Relaxed structures: YZnSn

In YZnSn, one Y atom in 12 (next to 6 Zn) was replaced by Ca, La or Lu. All runs used one cell of 36 atoms, in which the atoms and the lattice relaxed.

YZnSn (P63/mmc), relaxed in HSE06:
{"group": "P6_3/mmc", "cell": {"a": 4.476, "c": 16.061}, "sites": [["Sn", "4f", "1/3", "2/3", 0.6144], ["Y", "2a", 0, 0, 0], ["Y", "2b", 0, 0, 0.25], ["Zn", "4f", "1/3", "2/3", 0.1595]]}

Ca substituting for Y (next to 6 Zn) in YZnSn (P63/mmc), 1 in 12, relaxed in r2SCAN:
{"group": "P-62m", "cell": {"a": 7.725, "c": 16.166}, "sites": [["Ca", "1a", 0, 0, 0], ["Sn", "6i", 0, 0.3331, 0.3645], ["Sn", "6i", 0, 0.6656, 0.1368], ["Y", "1b", 0, 0, 0.5], ["Y", "2c", "1/3", "2/3", 0], ["Y", "2d", "1/3", "2/3", 0.5], ["Y", "2e", 0, 0, 0.249], ["Y", "4h", "1/3", "2/3", 0.2493], ["Zn", "6i", 0, 0.3326, 0.0883], ["Zn", "6i", 0, 0.6666, 0.4114]]}

Ca substituting for Y (next to 6 Zn) in YZnSn (P63/mmc), 1 in 12, relaxed in PBEsol:
{"group": "P-62m", "cell": {"a": 7.71, "c": 15.601}, "sites": [["Ca", "1a", 0, 0, 0], ["Sn", "6i", 0, 0.3332, 0.3641], ["Sn", "6i", 0, 0.6658, 0.137], ["Y", "1b", 0, 0, 0.5], ["Y", "2c", "1/3", "2/3", 0], ["Y", "2d", "1/3", "2/3", 0.5], ["Y", "2e", 0, 0, 0.2494], ["Y", "4h", "1/3", "2/3", 0.2495], ["Zn", "6i", 0, 0.3327, 0.0897], ["Zn", "6i", 0, 0.6667, 0.4098]]}

Ca substituting for Y (next to 6 Zn) in YZnSn (P63/mmc), 1 in 12, relaxed in HSE06:
{"group": "P-62m", "cell": {"a": 7.769, "c": 16.038}, "sites": [["Ca", "1a", 0, 0, 0], ["Sn", "6i", 0, 0.3331, 0.3644], ["Sn", "6i", 0, 0.6654, 0.1372], ["Y", "1b", 0, 0, 0.5], ["Y", "2c", "1/3", "2/3", 0], ["Y", "2d", "1/3", "2/3", 0.5], ["Y", "2e", 0, 0, 0.2492], ["Y", "4h", "1/3", "2/3", 0.2495], ["Zn", "6i", 0, 0.3325, 0.0898], ["Zn", "6i", 0, 0.6666, 0.4099]]}

La substituting for Y (next to 6 Zn) in YZnSn (P63/mmc), 1 in 12, relaxed in r2SCAN:
{"group": "P-62m", "cell": {"a": 7.734, "c": 16.276}, "sites": [["La", "1a", 0, 0, 0], ["Sn", "6i", 0, 0.3336, 0.3657], ["Sn", "6i", 0, 0.668, 0.138], ["Y", "1b", 0, 0, 0.5], ["Y", "2c", "1/3", "2/3", 0], ["Y", "2d", "1/3", "2/3", 0.5], ["Y", "2e", 0, 0, 0.2532], ["Y", "4h", "1/3", "2/3", 0.2523], ["Zn", "6i", 0, 0.3389, 0.0933], ["Zn", "6i", 0, 0.6668, 0.4119]]}

La substituting for Y (next to 6 Zn) in YZnSn (P63/mmc), 1 in 12, relaxed in PBEsol:
{"group": "P-62m", "cell": {"a": 7.716, "c": 15.712}, "sites": [["La", "1a", 0, 0, 0], ["Sn", "6i", 0, 0.3337, 0.3652], ["Sn", "6i", 0, 0.6681, 0.1383], ["Y", "1b", 0, 0, 0.5], ["Y", "2c", "1/3", "2/3", 0], ["Y", "2d", "1/3", "2/3", 0.5], ["Y", "2e", 0, 0, 0.2534], ["Y", "4h", "1/3", "2/3", 0.2521], ["Zn", "6i", 0, 0.3387, 0.0943], ["Zn", "6i", 0, 0.6669, 0.4103]]}

La substituting for Y (next to 6 Zn) in YZnSn (P63/mmc), 1 in 12, relaxed in HSE06:
{"group": "P-62m", "cell": {"a": 7.775, "c": 16.144}, "sites": [["La", "1a", 0, 0, 0], ["Sn", "6i", 0, 0.3335, 0.3654], ["Sn", "6i", 0, 0.668, 0.138], ["Y", "1b", 0, 0, 0.5], ["Y", "2c", "1/3", "2/3", 0], ["Y", "2d", "1/3", "2/3", 0.5], ["Y", "2e", 0, 0, 0.253], ["Y", "4h", "1/3", "2/3", 0.2522], ["Zn", "6i", 0, 0.3386, 0.0945], ["Zn", "6i", 0, 0.6668, 0.4104]]}

Lu substituting for Y (next to 6 Zn) in YZnSn (P63/mmc), 1 in 12, relaxed in r2SCAN:
{"group": "P-62m", "cell": {"a": 7.702, "c": 16.152}, "sites": [["Lu", "1a", 0, 0, 0], ["Sn", "6i", 0, 0.3331, 0.3641], ["Sn", "6i", 0, 0.6657, 0.1346], ["Y", "1b", 0, 0, 0.5], ["Y", "2c", "1/3", "2/3", 0], ["Y", "2d", "1/3", "2/3", 0.5], ["Y", "2e", 0, 0, 0.2485], ["Y", "4h", "1/3", "2/3", 0.2492], ["Zn", "6i", 0, 0.3303, 0.0873], ["Zn", "6i", 0, 0.6665, 0.4107]]}

Lu substituting for Y (next to 6 Zn) in YZnSn (P63/mmc), 1 in 12, relaxed in PBEsol:
{"group": "P-62m", "cell": {"a": 7.686, "c": 15.602}, "sites": [["Lu", "1a", 0, 0, 0], ["Sn", "6i", 0, 0.3331, 0.3637], ["Sn", "6i", 0, 0.6657, 0.135], ["Y", "1b", 0, 0, 0.5], ["Y", "2c", "1/3", "2/3", 0], ["Y", "2d", "1/3", "2/3", 0.5], ["Y", "2e", 0, 0, 0.2485], ["Y", "4h", "1/3", "2/3", 0.2492], ["Zn", "6i", 0, 0.3305, 0.089], ["Zn", "6i", 0, 0.6665, 0.4092]]}

Lu substituting for Y (next to 6 Zn) in YZnSn (P63/mmc), 1 in 12, relaxed in HSE06:
{"group": "P-62m", "cell": {"a": 7.745, "c": 16.039}, "sites": [["Lu", "1a", 0, 0, 0], ["Sn", "6i", 0, 0.3332, 0.3641], ["Sn", "6i", 0, 0.6659, 0.135], ["Y", "1b", 0, 0, 0.5], ["Y", "2c", "1/3", "2/3", 0], ["Y", "2d", "1/3", "2/3", 0.5], ["Y", "2e", 0, 0, 0.2489], ["Y", "4h", "1/3", "2/3", 0.2493], ["Zn", "6i", 0, 0.3312, 0.0893], ["Zn", "6i", 0, 0.6666, 0.4092]]}
